Relaxed structures: Ba5Ta4O15

In Ba5Ta4O15, a fraction x of the Ba atoms was replaced by Sr. Every composition used one cell of 24 atoms with 5 of these sites, and the atoms and the lattice relaxed.

Ba5Ta4O15 (P-3m1), relaxed in HSE06 (VASP):
{"group": "P-3m1", "cell": {"a": 5.789, "c": 11.856}, "sites": [["Ba", "1a", 0, 0, 0], ["Ba", "2d", "1/3", "2/3", 0.2119], ["Ba", "2d", "1/3", "2/3", 0.5663], ["O", "3e", 0, 0.5, 0], ["O", "6i", 0.1633, 0.3265, 0.385], ["O", "6i", 0.1688, 0.3377, 0.8101], ["Ta", "2c", 0, 0, 0.3125], ["Ta", "2d", "1/3", "2/3", 0.8967]]}

Ba4SrTa4O15 (P-3m1), relaxed in PBEsol (VASP):
{"group": "P-3m1", "cell": {"a": 5.74, "c": 11.753}, "sites": [["Ba", "2d", "1/3", "2/3", 0.2117], ["Ba", "2d", "1/3", "2/3", 0.5665], ["O", "3e", 0, 0.5, 0], ["O", "6i", 0.1655, 0.331, 0.3865], ["O", "6i", 0.1655, 0.3311, 0.8115], ["Sr", "1a", 0, 0, 0], ["Ta", "2c", 0, 0, 0.3125], ["Ta", "2d", "1/3", "2/3", 0.8974]]}

Ba4SrTa4O15 (P-3m1), relaxed in r2SCAN (VASP):
{"group": "P-3m1", "cell": {"a": 5.775, "c": 11.841}, "sites": [["Ba", "2d", "1/3", "2/3", 0.2104], ["Ba", "2d", "1/3", "2/3", 0.5668], ["O", "3e", 0, 0.5, 0], ["O", "6i", 0.1641, 0.3282, 0.3852], ["O", "6i", 0.1665, 0.333, 0.8124], ["Sr", "1a", 0, 0, 0], ["Ta", "2c", 0, 0, 0.3119], ["Ta", "2d", "1/3", "2/3", 0.8977]]}

Ba2Sr3Ta4O15 (P3m1), relaxed in PBEsol (VASP):
{"group": "P3m1", "cell": {"a": 5.698, "c": 11.615}, "sites": [["Ba", "1a", 0, 0, 0.0003], ["Ba", "1c", "2/3", "1/3", 0.4305], ["O", "3d", 0.0005, 0.5002, 0.0011], ["O", "3d", 0.1665, 0.3329, 0.8069], ["O", "3d", 0.1684, 0.3368, 0.3899], ["O", "3d", 0.3334, 0.1667, 0.1949], ["O", "3d", 0.3367, 0.1683, 0.6117], ["Sr", "1b", "1/3", "2/3", 0.223], ["Sr", "1b", "1/3", "2/3", 0.5586], ["Sr", "1c", "2/3", "1/3", 0.7746], ["Ta", "1a", 0, 0, 0.3161], ["Ta", "1a", 0, 0, 0.6843], ["Ta", "1b", "1/3", "2/3", 0.8951], ["Ta", "1c", "2/3", "1/3", 0.1042]]}

Ba2Sr3Ta4O15 (P3m1), relaxed in r2SCAN (VASP):
{"group": "P3m1", "cell": {"a": 5.727, "c": 11.684}, "sites": [["Ba", "1a", 0, 0, 0.0004], ["Ba", "1c", "2/3", "1/3", 0.4304], ["O", "3d", 0.0003, 0.5002, 0.0011], ["O", "3d", 0.1673, 0.3346, 0.3887], ["O", "3d", 0.1674, 0.3349, 0.8074], ["O", "3d", 0.3344, 0.1672, 0.6129], ["O", "3d", 0.3352, 0.1676, 0.1943], ["Sr", "1b", "1/3", "2/3", 0.2214], ["Sr", "1b", "1/3", "2/3", 0.5588], ["Sr", "1c", "2/3", "1/3", 0.7762], ["Ta", "1a", 0, 0, 0.3157], ["Ta", "1a", 0, 0, 0.6847], ["Ta", "1b", "1/3", "2/3", 0.895], ["Ta", "1c", "2/3", "1/3", 0.1041]]}

BaSr4Ta4O15 (P3m1), unstable to distortion according to a learned potential, relaxed in PBEsol (VASP):
{"group": "P3m1", "cell": {"a": 5.671, "c": 11.596}, "sites": [["Ba", "1b", "1/3", "2/3", 0.5689], ["O", "3d", 0.1647, 0.3294, 0.8081], ["O", "3d", 0.1688, 0.3377, 0.3874], ["O", "3d", 0.3286, 0.1643, 0.19], ["O", "3d", 0.3377, 0.1689, 0.6111], ["O", "3d", 0.5003, 0.0006, 0.9989], ["Sr", "1a", 0, 0, 0.0001], ["Sr", "1b", "1/3", "2/3", 0.2231], ["Sr", "1c", "2/3", "1/3", 0.4421], ["Sr", "1c", "2/3", "1/3", 0.7792], ["Ta", "1a", 0, 0, 0.3143], ["Ta", "1a", 0, 0, 0.6854], ["Ta", "1b", "1/3", "2/3", 0.8969], ["Ta", "1c", "2/3", "1/3", 0.1037]]}

BaSr4Ta4O15 (P3m1), unstable to distortion according to a learned potential, relaxed in r2SCAN (VASP):
{"group": "P3m1", "cell": {"a": 5.697, "c": 11.662}, "sites": [["Ba", "1b", "1/3", "2/3", 0.5689], ["O", "3d", 0.1654, 0.3308, 0.8089], ["O", "3d", 0.1677, 0.3355, 0.3861], ["O", "3d", 0.3302, 0.1651, 0.1893], ["O", "3d", 0.3356, 0.1678, 0.6123], ["O", "3d", 0.5002, 0.0005, 0.9989], ["Sr", "1a", 0, 0, 0.9999], ["Sr", "1b", "1/3", "2/3", 0.2215], ["Sr", "1c", "2/3", "1/3", 0.442], ["Sr", "1c", "2/3", "1/3", 0.7809], ["Ta", "1a", 0, 0, 0.3136], ["Ta", "1a", 0, 0, 0.686], ["Ta", "1b", "1/3", "2/3", 0.8972], ["Ta", "1c", "2/3", "1/3", 0.1036]]}
